Relaxed structures: GeSi3O8

A uniaxial stress strained GeSi3O8 along [100]. Positive strain is tensile. Indices refer to the conventional cell of the ordered crystal (P2/m). On the tetragonal axes of the simpler crystal in which Si and Ge aren't told apart, [100] is of the type <100>. The atoms and the rest of the lattice relaxed, so that the only stress is the imposed one.

GeSi3O8 (P2/m), +1% uniaxial strain along [100], relaxed in PBEsol (VASP):
{"group": "P2/m", "cell": {"a": 4.29, "b": 2.73, "c": 8.482, "beta": 90.27}, "sites": [["Ge", "1c", 0, 0, 0.5], ["O", "2m", 0.3074, 0, 0.8527], ["O", "2m", 0.3174, 0, 0.3391], ["O", "2n", 0.1902, 0.5, 0.0964], ["O", "2n", 0.202, 0.5, 0.6046], ["Si", "1a", 0, 0, 0], ["Si", "2n", 0.4999, 0.5, 0.2431]]}

GeSi3O8 (P2/m), +2% uniaxial strain along [100], relaxed in PBEsol (VASP):
{"group": "P2/m", "cell": {"a": 4.332, "b": 2.725, "c": 8.449, "beta": 90.27}, "sites": [["Ge", "1c", 0, 0, 0.5], ["O", "2m", 0.31, 0, 0.8539], ["O", "2m", 0.3204, 0, 0.3403], ["O", "2n", 0.1875, 0.5, 0.0975], ["O", "2n", 0.1992, 0.5, 0.6057], ["Si", "1a", 0, 0, 0], ["Si", "2n", 0.4999, 0.5, 0.2431]]}

GeSi3O8 (P2/m), +3% uniaxial strain along [100], relaxed in PBEsol (VASP):
{"group": "P2/m", "cell": {"a": 4.375, "b": 2.72, "c": 8.417, "beta": 90.27}, "sites": [["Ge", "1c", 0, 0, 0.5], ["O", "2m", 0.3124, 0, 0.8547], ["O", "2m", 0.3231, 0, 0.3413], ["O", "2n", 0.1851, 0.5, 0.0985], ["O", "2n", 0.1969, 0.5, 0.6067], ["Si", "1a", 0, 0, 0], ["Si", "2n", 0.5, 0.5, 0.2431]]}

GeSi3O8 (P2/m), +3% uniaxial strain along [100], other dimensions held, relaxed in PBEsol (VASP):
{"group": "P2/m", "cell": {"a": 4.375, "b": 2.734, "c": 8.518, "beta": 90.27}, "sites": [["Ge", "1c", 0, 0, 0.5], ["O", "2m", 0.3106, 0, 0.8534], ["O", "2m", 0.3217, 0, 0.3396], ["O", "2n", 0.1868, 0.5, 0.097], ["O", "2n", 0.1983, 0.5, 0.6052], ["Si", "1a", 0, 0, 0], ["Si", "2n", 0.5, 0.5, 0.757]]}
